Crystal record: Au3PdSb (P2/m)

Au3PdSb was modelled from Au3InBi (P2/m; itself made from Au3In2 by substitution) by replacing Bi by Sb, then replacing In by Pd.

The geometry is from PBEsol (VASP, 450 eV cutoff) under symmetry constraints. Values from the machine-learned potential PET-OMat-S follow a separate relaxation.

Computing times, on virtual CPUs of a shared server
Method | k-points | One run
PBEsol (VASP) | 6×7×4 | 2.7 min on 2 CPUs
PET-OMat-S | n/a | under 1 s on 1 CPU
One run is the wall time to compute the 10-atom cell from scratch, at fixed geometry with those k-points, plus any analysis of its bands, orbitals and charges, which differs between methods.

The cell's proportions changed by 58% as it relaxed. A machine-learned potential finds that this structure, once disturbed, distorts and gains at least 32 meV per atom. The density of states is a broadened average over interpolated bands, and can be 20% or more from the value at the Fermi level itself.

The crystal is monoclinic (P2/m). Its primitive cell in JSON:
{"lattice_angstrom": [[1.0472, 0.0, -5.6146], [0.0, 4.1475, 0.0], [8.4913, 0.0, -1.6892]], "species": ["Pd", "Pd", "Au", "Au", "Au", "Au", "Au", "Au", "Sb", "Sb"], "fractional": [[0.7121, 0.5, 0.1924], [0.2879, 0.5, 0.8076], [0.245, 0.5, 0.133], [0.755, 0.5, 0.867], [0.0, 0.0, 0.0], [0.1361, 0.0, 0.652], [0.8639, 0.0, 0.348], [0.0, 0.5, 0.5], [0.5963, 0.0, 0.6969], [0.4037, 0.0, 0.3031]]}

Property | Method and value
Formation energy (eV/atom) | PBEsol gives −0.029, PET-OMat-S gives −0.060
Volume per atom (Å³) | PBEsol gives 19.04, PET-OMat-S gives 20.12
Bulk modulus (GPa) | PET-OMat-S gives 75
Density of states at E_F (states/eV per atom) | PBEsol gives 0.43

It has no band gap in PBEsol.

At 0 K, PET-OMat-S finds a vibration that is very soft or unstable.